Relaxed structures: Pd3Zn3Al2

Hydrostatic pressure was applied to Pd3Zn3Al2. The atoms and the lattice relaxed at each pressure.

Pd3Zn3Al2 (Pmm2), relaxed in PBE (VASP):
{"group": "Pmm2", "cell": {"a": 4.24, "b": 5.674, "c": 4.91}, "sites": [["Al", "1a", 0, 0, 0.6702], ["Al", "1d", 0.5, 0.5, 0.333], ["Pd", "1c", 0.5, 0, 0.3388], ["Pd", "2h", 0.5, 0.2531, 0.8319], ["Zn", "1b", 0, 0.5, 0.6692], ["Zn", "2g", 0, 0.2466, 0.1625]]}

Pd3Zn3Al2 (Pmm2), at 3 GPa, relaxed in PBE (VASP):
{"group": "Pmm2", "cell": {"a": 4.221, "b": 5.621, "c": 4.864}, "sites": [["Al", "1a", 0, 0, 0.6707], ["Al", "1d", 0.5, 0.5, 0.3331], ["Pd", "1c", 0.5, 0, 0.3385], ["Pd", "2h", 0.5, 0.2533, 0.8322], ["Zn", "1b", 0, 0.5, 0.6673], ["Zn", "2g", 0, 0.2477, 0.163]]}

Pd3Zn3Al2 (Pmm2), at 6 GPa, relaxed in PBE (VASP):
{"group": "Pmm2", "cell": {"a": 4.203, "b": 5.575, "c": 4.825}, "sites": [["Al", "1a", 0, 0, 0.6711], ["Al", "1d", 0.5, 0.5, 0.3332], ["Pd", "1c", 0.5, 0, 0.3382], ["Pd", "2h", 0.5, 0.2534, 0.8325], ["Zn", "1b", 0, 0.5, 0.6657], ["Zn", "2g", 0, 0.2485, 0.1634]]}

Pd3Zn3Al2 (Pmm2), at 9 GPa, relaxed in PBE (VASP):
{"group": "Pmm2", "cell": {"a": 4.185, "b": 5.535, "c": 4.791}, "sites": [["Al", "1a", 0, 0, 0.6714], ["Al", "1d", 0.5, 0.5, 0.3333], ["Pd", "1c", 0.5, 0, 0.3381], ["Pd", "2h", 0.5, 0.2535, 0.8327], ["Zn", "1b", 0, 0.5, 0.6644], ["Zn", "2g", 0, 0.2491, 0.1637]]}

Pd3Zn3Al2 (Pmm2), at 12 GPa, relaxed in PBE (VASP):
{"group": "Pmm2", "cell": {"a": 4.168, "b": 5.498, "c": 4.76}, "sites": [["Al", "1a", 0, 0, 0.6717], ["Al", "1d", 0.5, 0.5, 0.3334], ["Pd", "1c", 0.5, 0, 0.3379], ["Pd", "2h", 0.5, 0.2536, 0.8329], ["Zn", "1b", 0, 0.5, 0.6633], ["Zn", "2g", 0, 0.2496, 0.164]]}
